Relaxed structures: Fe2Pt

Hydrostatic pressure was applied to Fe2Pt. The atoms and the lattice relaxed at each pressure.

Fe2Pt (P-3m1), spin-polarized, unstable to distortion according to a learned potential, relaxed in r2SCAN-L (VASP):
{"group": "P-3m1", "cell": {"a": 4.224, "c": 5.239}, "sites": [["Fe", "1a", 0, 0, 0], ["Fe", "1b", 0, 0, 0.5], ["Fe", "2d", "1/3", "2/3", 0.847], ["Pt", "2d", "1/3", "2/3", 0.3373]]}

Fe2Pt (P-3m1), at 5 GPa, spin-polarized, relaxed in PBEsol (our DFT code):
{"group": "P-3m1", "cell": {"a": 4.144, "c": 5.093}, "sites": [["Fe", "1a", 0, 0, 0], ["Fe", "1b", 0, 0, 0.5], ["Fe", "2d", "1/3", "2/3", 0.851], ["Pt", "2d", "1/3", "2/3", 0.3402]]}

Fe2Pt (P-3m1), at 5 GPa, spin-polarized, relaxed in r2SCAN-L (VASP):
{"group": "P-3m1", "cell": {"a": 4.191, "c": 5.188}, "sites": [["Fe", "1a", 0, 0, 0], ["Fe", "1b", 0, 0, 0.5], ["Fe", "2d", "1/3", "2/3", 0.847], ["Pt", "2d", "1/3", "2/3", 0.337]]}

Fe2Pt (P-3m1), at 5 GPa, spin-polarized, relaxed in r2SCAN (VASP):
{"group": "P-3m1", "cell": {"a": 4.187, "c": 5.18}, "sites": [["Fe", "1a", 0, 0, 0], ["Fe", "1b", 0, 0, 0.5], ["Fe", "2d", "1/3", "2/3", 0.8465], ["Pt", "2d", "1/3", "2/3", 0.3372]]}

Fe2Pt (P-3m1), at 5 GPa, spin-polarized, relaxed in HSE06 (our DFT code):
{"group": "P-3m1", "cell": {"a": 4.218, "c": 5.268}, "sites": [["Fe", "1a", 0, 0, 0], ["Fe", "1b", 0, 0, 0.5], ["Fe", "2d", "1/3", "2/3", 0.8452], ["Pt", "2d", "1/3", "2/3", 0.3387]]}

Fe2Pt (P-3m1), at 10 GPa, spin-polarized, relaxed in PBEsol (our DFT code):
{"group": "P-3m1", "cell": {"a": 4.116, "c": 5.058}, "sites": [["Fe", "1a", 0, 0, 0], ["Fe", "1b", 0, 0, 0.5], ["Fe", "2d", "1/3", "2/3", 0.8511], ["Pt", "2d", "1/3", "2/3", 0.3402]]}

Fe2Pt (P-3m1), at 10 GPa, spin-polarized, relaxed in r2SCAN-L (VASP):
{"group": "P-3m1", "cell": {"a": 4.16, "c": 5.147}, "sites": [["Fe", "1a", 0, 0, 0], ["Fe", "1b", 0, 0, 0.5], ["Fe", "2d", "1/3", "2/3", 0.847], ["Pt", "2d", "1/3", "2/3", 0.3368]]}

Fe2Pt (P-3m1), at 10 GPa, spin-polarized, relaxed in r2SCAN (VASP):
{"group": "P-3m1", "cell": {"a": 4.157, "c": 5.142}, "sites": [["Fe", "1a", 0, 0, 0], ["Fe", "1b", 0, 0, 0.5], ["Fe", "2d", "1/3", "2/3", 0.8468], ["Pt", "2d", "1/3", "2/3", 0.3372]]}

Fe2Pt (P-3m1), at 10 GPa, spin-polarized, relaxed in HSE06 (our DFT code):
{"group": "P-3m1", "cell": {"a": 4.187, "c": 5.22}, "sites": [["Fe", "1a", 0, 0, 0], ["Fe", "1b", 0, 0, 0.5], ["Fe", "2d", "1/3", "2/3", 0.8459], ["Pt", "2d", "1/3", "2/3", 0.3391]]}

Fe2Pt (P-3m1), at 20 GPa, spin-polarized, relaxed in PBEsol (our DFT code):
{"group": "P-3m1", "cell": {"a": 4.066, "c": 5.0}, "sites": [["Fe", "1a", 0, 0, 0], ["Fe", "1b", 0, 0, 0.5], ["Fe", "2d", "1/3", "2/3", 0.8511], ["Pt", "2d", "1/3", "2/3", 0.3399]]}

Fe2Pt (P-3m1), at 20 GPa, spin-polarized, relaxed in r2SCAN-L (VASP):
{"group": "P-3m1", "cell": {"a": 4.115, "c": 5.051}, "sites": [["Fe", "1a", 0, 0, 0], ["Fe", "1b", 0, 0, 0.5], ["Fe", "2d", "1/3", "2/3", 0.8462], ["Pt", "2d", "1/3", "2/3", 0.3354]]}

Fe2Pt (P-3m1), at 20 GPa, spin-polarized, relaxed in r2SCAN (VASP):
{"group": "P-3m1", "cell": {"a": 4.106, "c": 5.075}, "sites": [["Fe", "1a", 0, 0, 0], ["Fe", "1b", 0, 0, 0.5], ["Fe", "2d", "1/3", "2/3", 0.8471], ["Pt", "2d", "1/3", "2/3", 0.337]]}

Fe2Pt (P-3m1), at 20 GPa, spin-polarized, relaxed in HSE06 (our DFT code):
{"group": "P-3m1", "cell": {"a": 4.129, "c": 5.141}, "sites": [["Fe", "1a", 0, 0, 0], ["Fe", "1b", 0, 0, 0.5], ["Fe", "2d", "1/3", "2/3", 0.8464], ["Pt", "2d", "1/3", "2/3", 0.3395]]}
